Cr3Ru (Immm)

Cr3Ru was built from V3Ru (Immm; itself a constructed crystal) by replacing V by Cr.

r2SCAN: meta-GGA DFT (our DFT code), gave the structure
HSE06: hybrid DFT (our DFT code), relaxed for itself
PBEsol: plane-wave DFT (our DFT code), relaxed for itself
RPA@r2SCAN: random-phase approximation (VASP), at the r2SCAN geometry

Computing times, on virtual CPUs of a shared AMD EPYC server
Method | k-points | One run
r2SCAN (our DFT code) | 14×14×14 | 60 s on 1 CPU
r2SCAN (VASP) | 14×14×14 | not given
PBEsol (our DFT code) | 14×14×14 | 44 s on 1 CPU
r2SCAN (our DFT code, second run) | 14×14×14 | 45 s on 1 CPU
HSE06 (our DFT code) | 11×11×11 | 42 s on 6 CPUs
RPA@r2SCAN (VASP) | n/a | not given
One run is the wall time to compute the 4-atom cell from scratch, at fixed geometry with those k-points, plus any analysis of its bands, orbitals and charges, which differs between methods. The RPA's time for a cell covers about twenty starts of its program, on the primitive cell and several k-meshes, which count as one run.

The properties listed below are for a state with no moment on Cr. The RPA's numerical error is about 5 meV per atom in a crystal with a clear gap and 15 in one without, or at times three times that, so it doesn't resolve smaller differences. Its formation energies count from magnetic elements whose own energies can be 0.1 to 0.2 eV per atom off. HSE06 tends to make a metal's bands too wide and its moments too large, so a GGA is often nearer to measurement. The density of states is a broadened average over interpolated bands, and can be 20% or more from the value at the Fermi level itself.

The crystal is orthorhombic (Immm). Its primitive cell in POSCAR format:
Cr3Ru
1.0
-2.8665 0 0
0 4.1189 0
1.4333 -2.0594 -4.0613
Cr Ru
3 1
Direct
0 0 0
0.2627 0.7627 0.5254
0.7373 0.2373 0.4746
0.5 0.5 0

Property | r2SCAN | HSE06 | PBEsol | RPA@r2SCAN
Formation energy (eV/atom) | 0.286 | 0.877 | 0.103 | 0.083
Volume per atom (Å³) | 11.99 | 11.78 | 11.81 | n/a
Bulk modulus (GPa) | n/a | 304 | 293 | n/a
Density of states at E_F (states/eV per atom) | 1.05 | 0.77 | 1.09 | n/a
Shear modulus (GPa) | n/a | 152 | 128 | n/a
Debye temperature from elasticity (K) | n/a | 597 | 550 | n/a

It has no band gap in r2SCAN, and the states at the Fermi level are mainly Cr d. It has none in HSE06 either. The machine-learned potential SevenNet-l3i5 disagrees on the shear modulus, giving 59 GPa.

A sample of this composition has been made, with a cell that fits Im-3m (Nishihara et al., 1986).

At 0 K, r2SCAN finds no imaginary vibration at the zone centre. In r2SCAN it is unstable against its elements.